Relaxed structures: InGaAlAs3

Films of InGaAlAs3 with (010) faces were cut to different thicknesses. Each has the bulk's composition, and bare surfaces. Indices refer to the conventional cell of the ordered crystal (Imm2). On the tetragonal axes of the simpler crystal in which Al and Ga aren't told apart, (010) is of the type {100}. The in-plane lattice was held at the bulk's, and all atoms relaxed.

InGaAlAs3 (Imm2), relaxed in PBEsol (GPAW):
{"group": "Imm2", "cell": {"a": 4.109, "b": 4.116, "c": 17.44}, "sites": [["Al", "2a", 0, 0, 0.3368], ["As", "2b", 0, 0.5, 0.2587], ["As", "2b", 0, 0.5, 0.5755], ["As", "2b", 0, 0.5, 0.9161], ["Ga", "2a", 0, 0, 0.9961], ["In", "2a", 0, 0, 0.6668]]}

The (010) surface of InGaAlAs3 (Imm2), 4.1 Å film, relaxed in PBEsol (GPAW):
12
Lattice="17.4402 0 0 0 4.1091 0 0 0 15.0581" pbc="T T F"
As 13.096 0 6.014
As 1.811 0 6.297
As 7.575 0 6.424
In 14.246 2.055 7.072
Al 2.664 2.055 7.354
Ga 8.567 2.055 7.374
Al 11.385 0 7.705
Ga 17.287 0 7.684
In 5.526 0 7.986
As 16.295 2.055 8.634
As 10.531 2.055 8.761
As 4.376 2.055 9.044

The (010) surface of InGaAlAs3 (Imm2), 6.2 Å film, relaxed in PBEsol (GPAW):
18
Lattice="17.4402 0 0 0 4.1091 0 0 0 17.1161" pbc="T T F"
As 7.381 0 6.197
As 1.449 0 6.3
As 12.866 0 6.278
Al 2.641 2.055 6.923
Ga 8.558 2.055 6.894
In 14.305 2.055 6.867
Ga 0.345 0 8.558
In 6.129 0 8.558
Al 11.827 0 8.558
As 4.469 2.055 8.558
As 10.383 2.055 8.558
As 16.33 2.055 8.558
Al 2.641 2.055 10.193
Ga 8.558 2.055 10.222
In 14.305 2.055 10.249
As 1.449 0 10.816
As 12.866 0 10.838
As 7.381 0 10.92

The (010) surface of InGaAlAs3 (Imm2), 8.2 Å film, relaxed in PBEsol (GPAW):
24
Lattice="17.4402 0 0 0 4.1091 0 0 0 19.1742" pbc="T T F"
As 7.414 0 6.195
As 12.807 0 6.238
As 1.499 0 6.267
Al 2.599 2.055 7.047
Ga 8.516 2.055 7.019
In 14.178 2.055 6.983
Ga 0.219 0 8.387
In 6.018 0 8.435
Al 11.705 0 8.439
As 16.252 2.055 8.535
As 4.405 2.055 8.673
As 10.309 2.055 8.679
As 1.589 0 10.495
As 13.125 0 10.501
As 7.532 0 10.639
Al 2.985 2.055 10.735
In 14.738 2.055 10.739
Ga 8.939 2.055 10.787
Al 11.319 0 12.127
In 5.458 0 12.191
Ga 17.236 0 12.156
As 4.087 2.055 12.936
As 10.219 2.055 12.907
As 16.134 2.055 12.98
